AgAu5Sn4Sb4 (P-1)

AgAu5Sn4Sb4 was built from Au3Sn2Sb2 (C2/m) by replacing 16.7% of the Au by Ag in an ordered pattern.

Structure relaxed by PBEsol in the program VASP. Relaxed separately: the machine-learned potential PET-MAD-S 1.6.

Computing times, on virtual CPUs of a shared Intel Xeon server
Method | k-points | One run
PBEsol (VASP) | 5×5×4 | 3.1 min on 6 CPUs
PET-MAD-S 1.6 | n/a | under 1 s on 1 CPU
One run is the wall time to compute the 14-atom cell from scratch, at fixed geometry with those k-points, plus any analysis of its bands, orbitals and charges, which differs between methods.

The density of states is a broadened average over interpolated bands, and can be 20% or more from the value at the Fermi level itself. The k-mesh alone changes the proportions of a cell here by 13.1%, so axial ratios and single lattice constants are uncertain by about that much.

The crystal is triclinic (P-1). Its primitive cell in extended XYZ format, in Å:
14
Lattice="6.3616 -2.1662 0.0038 2.3677 2.1593 5.9916 -4.0143 -4.3988 6.0288" pbc="T T T"
Sn 0.517 -4.372 6.147
Sn 0.543 -0.032 6.121
Sn 4.198 -0.034 5.877
Sn 4.172 -4.374 5.904
Sb 5.871 -2.198 2.804
Sb 1.885 -2.249 8.805
Sb -1.156 -2.208 9.221
Sb 2.83 -2.156 3.219
Ag 0 0 0
Au 2.358 -2.203 6.012
Au 2.252 0.015 1.693
Au 4.661 -2.197 7.716
Au 2.463 -4.421 10.331
Au 0.054 -2.209 4.309

Method | Formation energy (eV/atom) | Volume per atom (Å³) | Bulk modulus (GPa) | Density of states within 0.4 eV of E_F (states/eV per atom)
PBEsol | −0.114 | 23.82 | n/a | 0.40
PET-MAD-S 1.6 | −0.052 | 24.51 | 69 | n/a

It has no band gap in PBEsol.

At 0 K, PET-MAD-S 1.6 finds no imaginary vibration in a supercell of 56 atoms. Its PBEsol energy of mixing from Au3Sn2Sb2 and Ag3Sn2Sb2 in the C2/m structure is −6 meV/atom.